Relaxed structures: PbS

In PbS, a fraction x of the Pb atoms was replaced by Mg. Every composition used one cell of 8 atoms with 4 of these sites, and the atoms and the lattice relaxed.

MgPb3S4 (Pm-3m), unstable to distortion according to a learned potential, relaxed in PBEsol (VASP):
{"group": "Pm-3m", "cell": {"a": 5.777}, "sites": [["Mg", "1a", 0, 0, 0], ["Pb", "3c", 0, 0.5, 0.5], ["S", "1b", 0.5, 0.5, 0.5], ["S", "3d", 0, 0, 0.5]]}

Mg3PbS4 (Pm-3m), relaxed in PBEsol (VASP):
{"group": "Pm-3m", "cell": {"a": 5.428}, "sites": [["Mg", "3d", 0, 0, 0.5], ["Pb", "1b", 0.5, 0.5, 0.5], ["S", "1a", 0, 0, 0], ["S", "3c", 0, 0.5, 0.5]]}

Mg3PbS4 (Pm-3m), relaxed in LDA (GPAW):
{"group": "Pm-3m", "cell": {"a": 5.374}, "sites": [["Mg", "3d", 0, 0, 0.5], ["Pb", "1b", 0.5, 0.5, 0.5], ["S", "1a", 0, 0, 0], ["S", "3c", 0, 0.5, 0.5]]}
